Crystal record: Mg2InHf3Ir6 (Immm)

This crystal was built from MgHfIr2 (Fm-3m) by replacing 33.3% of the Mg by In in an ordered pattern.

The DFT code relaxed the cell in r2SCAN, with the DFT code's soft PAW datasets, plane waves to 500 eV, Gaussian smearing of 0.1 eV. A copy was also relaxed with PBEsol and the machine-learned potential PET-OMat-S.

Computing times, on virtual CPUs of a shared AMD EPYC server
Method | k-points | One run
r2SCAN | 11×11×11 | 2.9 min on 4 CPUs
PBEsol | 11×11×11 | 2.3 min on 2 CPUs
r2SCAN+SOC | 11×11×11 | 2.9 min on 12 CPUs
PET-OMat-S | n/a | under 1 s on 1 CPU
One run is the wall time to compute the 12-atom cell from scratch, at fixed geometry with those k-points, plus any analysis of its bands, orbitals and charges, which differs between methods.

The density of states is a broadened average over interpolated bands, and can be 20% or more from the value at the Fermi level itself. The k-mesh alone changes the proportions of a cell here by 19.3%, so axial ratios and single lattice constants are uncertain by about that much.

The crystal is orthorhombic (Immm). Its primitive cell in extended XYZ format, in Å:
12
Lattice="0 -3.1236 3.1236 -6.6914 0 0 -3.3457 -3.1245 -6.2482" pbc="T T T"
In 0 0 0
Mg -6.691 -3.114 -3.114
Mg -3.346 -3.134 -0.01
Hf -6.691 -3.12 0.003
Hf -3.346 0 0
Hf -3.346 -3.128 -3.128
Ir -8.34 -4.67 -1.546
Ir -4.995 -1.578 -1.578
Ir -1.721 -1.562 1.562
Ir -4.97 -1.562 1.562
Ir -5.042 -4.67 -1.546
Ir -1.697 -1.578 -1.578

Formation energy (eV/atom): r2SCAN gives −0.836, PBEsol gives −0.713, PET-OMat-S gives −0.757
Volume per atom (Å³): r2SCAN gives 16.33, PBEsol gives 16.12, PET-OMat-S gives 16.61
Bulk modulus (GPa): PBEsol gives 208, PET-OMat-S gives 186
Density of states within 0.4 eV of E_F (states/eV per atom): r2SCAN gives 0.25, PBEsol gives 0.27
Shear modulus (GPa): PBEsol gives 94, PET-OMat-S gives 81

It has no band gap in r2SCAN.

At 0 K, r2SCAN finds no imaginary vibration at the zone centre. Its r2SCAN energy of mixing from MgHfIr2 and InHfIr2 in the Fm-3m structure is +19 meV/atom.